Relaxed structures: Sc2SnSb

In Sc2SnSb, every Sn atom was replaced by Ge, In or Pb. Each began in the structure of Sc2SnSb, and the atoms and the lattice relaxed within its symmetry.

Sc2SnSb (R-3m), relaxed in LDA (VASP):
{"group": "R-3m", "cell": {"a": 3.888, "c": 21.736}, "sites": [["Sb", "3b", 0, 0, 0.5], ["Sc", "6c", 0, 0, 0.2466], ["Sn", "3a", 0, 0, 0]]}

Sc2SnSb (R-3m), relaxed in r2SCAN+rVV10 (our DFT code):
{"group": "R-3m", "cell": {"a": 3.99, "c": 21.894}, "sites": [["Sb", "3b", 0, 0, 0.5], ["Sc", "6c", 0, 0, 0.2465], ["Sn", "3a", 0, 0, 0]]}

Sc2SnSb (R-3m), relaxed in OFR2 (VASP):
{"group": "R-3m", "cell": {"a": 3.969, "c": 21.856}, "sites": [["Sb", "3b", 0, 0, 0.5], ["Sc", "6c", 0, 0, 0.2465], ["Sn", "3a", 0, 0, 0]]}

Sc2GeSb (R-3m), relaxed in PBEsol (our DFT code):
{"group": "R-3m", "cell": {"a": 3.86, "c": 20.678}, "sites": [["Ge", "3a", 0, 0, 0], ["Sb", "3b", 0, 0, 0.5], ["Sc", "6c", 0, 0, 0.2566]]}

Sc2GeSb (R-3m), relaxed in r2SCAN+rVV10 (our DFT code):
{"group": "R-3m", "cell": {"a": 3.923, "c": 20.588}, "sites": [["Ge", "3a", 0, 0, 0], ["Sb", "3b", 0, 0, 0.5], ["Sc", "6c", 0, 0, 0.2566]]}

Sc2GeSb (R-3m), relaxed in OFR2 (VASP):
{"group": "R-3m", "cell": {"a": 3.905, "c": 20.513}, "sites": [["Ge", "3a", 0, 0, 0], ["Sb", "3b", 0, 0, 0.5], ["Sc", "6c", 0, 0, 0.2568]]}

Sc2GeSb (R-3m), relaxed in HSE06 (our DFT code):
{"group": "R-3m", "cell": {"a": 3.939, "c": 20.56}, "sites": [["Ge", "3a", 0, 0, 0], ["Sb", "3b", 0, 0, 0.5], ["Sc", "6c", 0, 0, 0.2559]]}

Sc2InSb (R-3m), unstable to distortion according to a learned potential, relaxed in PBEsol (our DFT code):
{"group": "R-3m", "cell": {"a": 3.849, "c": 23.079}, "sites": [["In", "3a", 0, 0, 0], ["Sb", "3b", 0, 0, 0.5], ["Sc", "6c", 0, 0, 0.2431]]}

Sc2InSb (R-3m), unstable to distortion according to a learned potential, relaxed in r2SCAN+rVV10 (our DFT code):
{"group": "R-3m", "cell": {"a": 3.894, "c": 23.134}, "sites": [["In", "3a", 0, 0, 0], ["Sb", "3b", 0, 0, 0.5], ["Sc", "6c", 0, 0, 0.2431]]}

Sc2InSb (R-3m), unstable to distortion according to a learned potential, relaxed in OFR2 (VASP):
{"group": "R-3m", "cell": {"a": 3.874, "c": 23.12}, "sites": [["In", "3a", 0, 0, 0], ["Sb", "3b", 0, 0, 0.5], ["Sc", "6c", 0, 0, 0.2432]]}

Sc2InSb (R-3m), unstable to distortion according to a learned potential, relaxed in HSE06 (our DFT code):
{"group": "R-3m", "cell": {"a": 3.883, "c": 23.523}, "sites": [["In", "3a", 0, 0, 0], ["Sb", "3b", 0, 0, 0.5], ["Sc", "6c", 0, 0, 0.2423]]}

Sc2PbSb (R-3m), relaxed in PBEsol (our DFT code):
{"group": "R-3m", "cell": {"a": 3.946, "c": 22.28}, "sites": [["Pb", "3a", 0, 0, 0], ["Sb", "3b", 0, 0, 0.5], ["Sc", "6c", 0, 0, 0.2442]]}

Sc2PbSb (R-3m), relaxed in LDA (VASP):
{"group": "R-3m", "cell": {"a": 3.914, "c": 21.97}, "sites": [["Pb", "3a", 0, 0, 0], ["Sb", "3b", 0, 0, 0.5], ["Sc", "6c", 0, 0, 0.2448]]}

Sc2PbSb (R-3m), relaxed in r2SCAN+rVV10 (our DFT code):
{"group": "R-3m", "cell": {"a": 4.014, "c": 22.053}, "sites": [["Pb", "3a", 0, 0, 0], ["Sb", "3b", 0, 0, 0.5], ["Sc", "6c", 0, 0, 0.245]]}

Sc2PbSb (R-3m), relaxed in OFR2 (VASP):
{"group": "R-3m", "cell": {"a": 3.99, "c": 22.046}, "sites": [["Pb", "3a", 0, 0, 0], ["Sb", "3b", 0, 0, 0.5], ["Sc", "6c", 0, 0, 0.245]]}

Sc2PbSb (R-3m), relaxed in HSE06 (our DFT code):
{"group": "R-3m", "cell": {"a": 4.01, "c": 22.277}, "sites": [["Pb", "3a", 0, 0, 0], ["Sb", "3b", 0, 0, 0.5], ["Sc", "6c", 0, 0, 0.2445]]}

Sc2GeSb (R-3m), held on the lattice of Sc2SnSb, relaxed in r2SCAN (our DFT code):
{"group": "R-3m", "cell": {"a": 4.009, "c": 21.95}, "sites": [["Ge", "3a", 0, 0, 0], ["Sb", "3b", 0, 0, 0.5], ["Sc", "6c", 0, 0, 0.2573]]}

Sc2GeSb (R-3m), held on the lattice of Sc2SnSb, relaxed in PBEsol (our DFT code):
{"group": "R-3m", "cell": {"a": 3.92, "c": 22.036}, "sites": [["Ge", "3a", 0, 0, 0], ["Sb", "3b", 0, 0, 0.5], ["Sc", "6c", 0, 0, 0.2572]]}

Sc2GeSb (R-3m), held on the lattice of Sc2SnSb, relaxed in r2SCAN+rVV10 (our DFT code):
{"group": "R-3m", "cell": {"a": 3.99, "c": 21.894}, "sites": [["Ge", "3a", 0, 0, 0], ["Sb", "3b", 0, 0, 0.5], ["Sc", "6c", 0, 0, 0.2571]]}

Sc2GeSb (R-3m), held on the lattice of Sc2SnSb, relaxed in OFR2 (VASP):
{"group": "R-3m", "cell": {"a": 3.97, "c": 21.847}, "sites": [["Ge", "3a", 0, 0, 0], ["Sb", "3b", 0, 0, 0.5], ["Sc", "6c", 0, 0, 0.2573]]}

Sc2GeSb (R-3m), held on the lattice of Sc2SnSb, relaxed in HSE06 (our DFT code):
{"group": "R-3m", "cell": {"a": 3.987, "c": 22.052}, "sites": [["Ge", "3a", 0, 0, 0], ["Sb", "3b", 0, 0, 0.5], ["Sc", "6c", 0, 0, 0.2555]]}
